Computed properties of Sc2Al3Ga (R-3m)

This crystal was derived from DyAl2 (Fd-3m) by replacing Dy by Sc, then replacing 25% of the Al by Ga in an ordered pattern.

Structure relaxed by PBEsol in a DFT program. Relaxed separately: the machine-learned potential PET-OMAD-S and r2SCAN.

Computing times, on virtual CPUs of a shared Intel Xeon (Granite Rapids) server
Method | k-points | One run
PBEsol | 8×8×8 | 32 s on 1 CPU
r2SCAN | 8×8×8 | 16 s on 1 CPU
PET-OMAD-S | n/a | under 1 s on 1 CPU
One run is the wall time to compute the 6-atom cell from scratch, at fixed geometry with those k-points, plus any analysis of its bands, orbitals and charges, which differs between methods.

The density of states is a broadened average over interpolated bands, and can be 20% or more from the value at the Fermi level itself.

The crystal is trigonal (R-3m). Its primitive cell in extended XYZ format, in Å:
6
Lattice="4.3243 -3.0578 0 4.3243 1.5289 -2.6481 4.3202 1.523 2.6378" pbc="T T T"
Ga 5.945 -0.765 -1.325
Al 5.943 -0.768 1.318
Al 8.106 -0.004 -0.006
Al 5.943 1.525 -0.006
Sc 3.246 0.004 0.007
Sc 4.316 1.517 2.628

Property | PBEsol | PET-OMAD-S | r2SCAN
Formation energy (eV/atom) | −0.528 | −0.520 | −0.568
Volume per atom (Å³) | 17.46 | 17.43 | 17.69
Bulk modulus (GPa) | n/a | 83 | n/a
Density of states within 0.4 eV of E_F (states/eV per atom) | 0.53 | n/a | 0.48

It has no band gap in PBEsol, and the states at the Fermi level are mainly Sc d.

At 0 K, PBEsol finds no imaginary vibration at the zone centre. Its PBEsol energy of mixing from ScAl2 and ScGa2 in the Fd-3m structure is −16 meV/atom.